Relaxed structures: ThB6

Films of ThB6 with (311) faces were cut to different thicknesses. Each has the bulk's composition, and bare surfaces. The in-plane lattice was held at the bulk's, and all atoms relaxed.

ThB6 (Pm-3m), relaxed in r2SCAN+D4:
{"group": "Pm-3m", "cell": {"a": 4.097}, "sites": [["B", "6f", 0.1975, 0.5, 0.5], ["Th", "1a", 0, 0, 0]]}

The (311) surface of ThB6 (Pm-3m), 3.7 Å film, relaxed in r2SCAN:
21
Lattice="10.0631 0 0 -1.6772 5.5626 0 0 0 16.468" pbc="T T F"
B 8.815 2.658 6.561
B 5.863 3.938 6.755
B 5.385 5.522 6.755
B 7.791 1.396 6.978
B 7.264 3.144 6.978
B 4.396 4.36 7.386
Th 1.568 3.507 7.482
B 2.292 0.691 7.972
B 9.375 1.883 7.96
B 8.853 3.613 7.96
Th 5.032 1.517 8.234
B 0.688 1.152 8.508
B 7.771 2.343 8.496
B -0.467 4.983 8.508
Th 6.818 5.09 8.986
B 3.99 4.237 9.082
B 2.272 1.639 9.49
B 1.122 5.453 9.49
B 3.001 3.075 9.713
B 2.523 4.659 9.713
B 1.248 0.376 9.907

The (311) surface of ThB6 (Pm-3m), 3.7 Å film, relaxed in PBEsol:
21
Lattice="10.0069 0 0 -1.6678 5.5315 0 0 0 16.468" pbc="T T F"
B 8.785 2.649 6.546
B 5.812 3.899 6.757
B 5.33 5.495 6.757
B 7.748 1.391 6.972
B 7.225 3.124 6.972
B 4.357 4.331 7.388
Th 1.561 3.488 7.516
B 2.288 0.69 7.976
B 9.322 1.871 7.952
B 8.802 3.594 7.952
Th 5.003 1.509 8.234
B 0.685 1.147 8.516
B 7.719 2.327 8.493
B -0.463 4.955 8.516
Th 6.778 5.061 8.952
B 3.982 4.218 9.08
B 2.259 1.627 9.496
B 1.114 5.425 9.496
B 3.009 3.054 9.711
B 2.527 4.65 9.711
B 1.222 0.368 9.922

The (311) surface of ThB6 (Pm-3m), 3.7 Å film, relaxed in r2SCAN+D4:
21
Lattice="10.0346 0 0 -1.6724 5.5468 0 0 0 16.468" pbc="T T F"
B 8.801 2.654 6.555
B 5.846 3.925 6.756
B 5.369 5.507 6.756
B 7.775 1.392 6.979
B 7.249 3.138 6.979
B 4.38 4.346 7.383
Th 1.561 3.496 7.47
B 2.288 0.69 7.97
B 9.347 1.875 7.959
B 8.826 3.604 7.959
Th 5.017 1.513 8.234
B 0.687 1.15 8.509
B 7.746 2.336 8.498
B -0.464 4.968 8.509
Th 6.801 5.076 8.998
B 3.982 4.226 9.085
B 2.26 1.633 9.489
B 1.113 5.435 9.489
B 2.993 3.065 9.712
B 2.516 4.647 9.712
B 1.234 0.372 9.913

The (311) surface of ThB6 (Pm-3m), 4.9 Å film, relaxed in r2SCAN:
28
Lattice="10.0631 0 0 -1.6772 5.5626 0 0 0 17.6998" pbc="T T F"
B 8.999 2.713 6.462
B 7.184 0 6.963
B 5.987 3.971 6.963
B 7.897 1.467 7.141
B 7.392 3.143 7.141
Th 1.4 3.456 7.148
B 4.541 4.403 7.53
B 2.316 0.698 7.721
B 9.411 1.907 7.937
B 8.897 3.614 7.937
Th 5.084 1.533 8.21
B 0.712 1.119 8.42
B -0.465 5.023 8.42
B 7.97 2.403 8.719
B 3.77 4.171 8.981
B 2.143 1.551 9.28
B 0.966 5.455 9.28
Th 6.656 5.041 9.489
B 2.843 2.96 9.763
B 2.329 4.667 9.763
B 1.038 0.313 9.978
B 7.2 2.171 10.17
Th 0.277 3.118 10.552
B 4.349 3.431 10.558
B 3.843 5.107 10.558
B 6.234 1.011 10.737
B 5.753 2.603 10.737
B 2.741 3.861 11.237

The (311) surface of ThB6 (Pm-3m), 4.9 Å film, relaxed in PBEsol:
28
Lattice="10.0069 0 0 -1.6678 5.5315 0 0 0 17.6998" pbc="T T F"
B 8.78 2.647 6.42
B 5.844 3.914 6.96
B 5.366 5.501 6.96
B 7.789 1.41 7.101
B 7.271 3.131 7.101
Th 1.674 3.522 7.366
B 4.382 4.338 7.527
B 2.393 0.722 7.781
B 9.386 1.896 7.818
B 8.87 3.608 7.818
Th 5.072 1.529 8.287
B 0.739 1.13 8.352
B -0.428 4.998 8.352
B 7.917 2.387 8.605
B 3.758 4.15 9.095
B 2.095 1.539 9.347
B 0.929 5.408 9.347
Th 6.603 5.008 9.413
B 0.943 0.284 9.919
B 2.805 2.929 9.882
B 2.289 4.641 9.882
B 7.293 2.199 10.173
Th -0.006 3.015 10.334
B 4.404 3.406 10.599
B 3.885 5.127 10.599
B 6.309 1.036 10.74
B 5.83 2.624 10.74
B 2.895 3.89 11.28

The (311) surface of ThB6 (Pm-3m), 4.9 Å film, relaxed in r2SCAN+D4:
28
Lattice="10.0346 0 0 -1.6724 5.5468 0 0 0 17.6998" pbc="T T F"
B 8.974 2.706 6.455
B 5.961 3.956 6.954
B 5.482 5.545 6.954
B 7.873 1.46 7.132
B 7.368 3.136 7.132
Th 1.407 3.45 7.151
B 4.52 4.388 7.532
B 2.314 0.698 7.723
B 9.384 1.9 7.929
B 8.87 3.604 7.929
Th 5.067 1.528 8.216
B 0.709 1.117 8.418
B -0.464 5.008 8.418
B 7.942 2.395 8.708
B 3.765 4.161 8.991
B 2.136 1.548 9.282
B 0.963 5.438 9.282
Th 6.64 5.028 9.484
B 2.837 2.951 9.771
B 2.323 4.655 9.771
B 1.031 0.311 9.976
B 7.187 2.167 10.168
Th 0.265 3.105 10.549
B 4.339 3.42 10.568
B 3.834 5.096 10.568
B 6.225 1.01 10.746
B 5.746 2.599 10.746
B 2.733 3.85 11.244

The (311) surface of ThB6 (Pm-3m), 6.2 Å film, relaxed in r2SCAN:
35
Lattice="10.0631 0 0 -1.6772 5.5626 0 0 0 18.9316" pbc="T T F"
B 9.015 2.718 6.518
B 7.184 0.002 6.912
B 5.988 3.969 6.912
B 7.9 1.463 7.146
B 7.391 3.148 7.146
Th 1.373 3.448 7.17
B 4.531 4.4 7.463
B 2.275 0.686 7.672
B 9.384 1.889 8.009
B 8.864 3.614 8.009
Th 5.157 1.555 8.224
B 0.687 1.105 8.489
B -0.494 5.022 8.489
B 7.873 2.374 8.706
B 3.771 4.171 8.906
B 2.207 1.57 9.202
B 1.03 5.474 9.202
Th 6.709 5.057 9.466
B 2.824 2.981 9.729
B 2.324 4.64 9.729
B 1.26 0.38 10.026
B 7.221 2.177 10.226
B 4.344 3.447 10.443
B 3.848 5.092 10.443
Th -0.126 2.996 10.707
B 6.23 0.938 10.922
B 5.71 2.663 10.922
B 2.757 3.865 11.259
B 0.5 0.151 11.469
Th 3.658 1.103 11.761
B 7.703 1.403 11.786
B 7.195 3.089 11.786
B 9.107 0.582 12.019
B 7.911 4.549 12.019
B 6.079 1.833 12.413

The (311) surface of ThB6 (Pm-3m), 6.2 Å film, relaxed in PBEsol:
35
Lattice="10.0069 0 0 -1.6678 5.5315 0 0 0 18.9316" pbc="T T F"
B 8.921 2.69 6.541
B 5.917 3.929 6.924
B 5.434 5.528 6.924
B 7.832 1.437 7.153
B 7.322 3.132 7.153
Th 1.432 3.449 7.265
B 4.457 4.361 7.453
B 2.273 0.685 7.665
B 9.329 1.871 8.004
B 8.808 3.598 8.004
Th 5.092 1.535 8.273
B 0.685 1.103 8.481
B -0.487 4.991 8.481
B 7.82 2.358 8.698
B 3.757 4.15 8.92
B 2.198 1.566 9.194
B 1.029 5.441 9.194
Th 6.671 5.029 9.466
B 2.806 2.96 9.737
B 2.306 4.616 9.737
B 1.246 0.376 10.011
B 7.191 2.168 10.234
B 4.319 3.422 10.45
B 3.823 5.067 10.45
Th -0.089 2.99 10.659
B 6.202 0.928 10.927
B 5.681 2.655 10.927
B 2.731 3.841 11.266
B 0.546 0.165 11.478
Th 3.572 1.077 11.667
B 7.689 1.394 11.779
B 7.178 3.088 11.779
B 9.094 0.597 12.008
B 7.908 4.529 12.008
B 6.089 1.836 12.391

The (311) surface of ThB6 (Pm-3m), 6.2 Å film, relaxed in r2SCAN+D4:
35
Lattice="10.0346 0 0 -1.6724 5.5468 0 0 0 18.9316" pbc="T T F"
B 8.988 2.71 6.518
B 7.155 0.001 6.909
B 5.963 3.955 6.909
B 7.874 1.456 7.145
B 7.366 3.139 7.145
Th 1.376 3.441 7.172
B 4.51 4.385 7.463
B 2.272 0.685 7.671
B 9.356 1.882 8.007
B 8.837 3.604 8.007
Th 5.133 1.548 8.229
B 0.684 1.102 8.488
B -0.493 5.007 8.488
B 7.848 2.366 8.705
B 3.763 4.16 8.911
B 2.201 1.567 9.2
B 1.028 5.458 9.2
Th 6.69 5.043 9.466
B 2.816 2.972 9.732
B 2.317 4.627 9.732
B 1.254 0.378 10.021
B 7.204 2.172 10.227
B 4.333 3.436 10.444
B 3.838 5.078 10.444
Th -0.116 2.991 10.703
B 6.215 0.935 10.924
B 5.696 2.657 10.924
B 2.746 3.853 11.261
B 0.507 0.153 11.468
Th 3.641 1.098 11.759
B 7.685 1.399 11.786
B 7.178 3.083 11.786
B 9.089 0.583 12.023
B 7.896 4.538 12.023
B 6.064 1.828 12.413
